Relaxed structures: Cu2NiSn

In Cu2NiSn, every Cu atom was replaced by Ag or In. Each began in the structure of Cu2NiSn, and the atoms and the lattice relaxed within its symmetry.

Cu2NiSn (Fm-3m), unstable to distortion according to a learned potential, relaxed in MS2 (VASP):
{"group": "Fm-3m", "cell": {"a": 5.946}, "sites": [["Cu", "8c", 0.25, 0.25, 0.25], ["Ni", "4b", 0, 0, 0.5], ["Sn", "4a", 0, 0, 0]]}

Ag2NiSn (Fm-3m), unstable to distortion according to a learned potential, relaxed in MS2 (VASP):
{"group": "Fm-3m", "cell": {"a": 6.379}, "sites": [["Ag", "8c", 0.25, 0.25, 0.25], ["Ni", "4b", 0, 0, 0.5], ["Sn", "4a", 0, 0, 0]]}

Ag2NiSn (Fm-3m), unstable to distortion according to a learned potential, relaxed in LDA (SIESTA):
{"group": "Fm-3m", "cell": {"a": 6.342}, "sites": [["Ag", "8c", 0.25, 0.25, 0.25], ["Ni", "4b", 0, 0, 0.5], ["Sn", "4a", 0, 0, 0]]}

In2NiSn (Fm-3m), unstable to distortion according to a learned potential, relaxed in PBE (GPAW):
{"group": "Fm-3m", "cell": {"a": 7.054}, "sites": [["In", "8c", 0.25, 0.25, 0.25], ["Ni", "4b", 0, 0, 0.5], ["Sn", "4a", 0, 0, 0]]}

In2NiSn (Fm-3m), unstable to distortion according to a learned potential, relaxed in MS2 (VASP):
{"group": "Fm-3m", "cell": {"a": 6.904}, "sites": [["In", "8c", 0.25, 0.25, 0.25], ["Ni", "4b", 0, 0, 0.5], ["Sn", "4a", 0, 0, 0]]}

In2NiSn (Fm-3m), unstable to distortion according to a learned potential, relaxed in LDA (SIESTA):
{"group": "Fm-3m", "cell": {"a": 6.851}, "sites": [["In", "8c", 0.25, 0.25, 0.25], ["Ni", "4b", 0, 0, 0.5], ["Sn", "4a", 0, 0, 0]]}

Ag2NiSn (Fm-3m), held on the lattice of Cu2NiSn, spin-polarized, relaxed in PBEsol (Quantum ESPRESSO):
{"group": "Fm-3m", "cell": {"a": 5.973}, "sites": [["Ag", "8c", 0.25, 0.25, 0.25], ["Ni", "4b", 0, 0, 0.5], ["Sn", "4a", 0, 0, 0]]}

Ag2NiSn (Fm-3m), held on the lattice of Cu2NiSn, spin-polarized, relaxed in MS2 (VASP):
{"group": "Fm-3m", "cell": {"a": 5.946}, "sites": [["Ag", "8c", 0.25, 0.25, 0.25], ["Ni", "4b", 0, 0, 0.5], ["Sn", "4a", 0, 0, 0]]}

Ag2NiSn (Fm-3m), held on the lattice of Cu2NiSn, spin-polarized, relaxed in LDA (SIESTA):
{"group": "Fm-3m", "cell": {"a": 5.928}, "sites": [["Ag", "8c", 0.25, 0.25, 0.25], ["Ni", "4b", 0, 0, 0.5], ["Sn", "4a", 0, 0, 0]]}
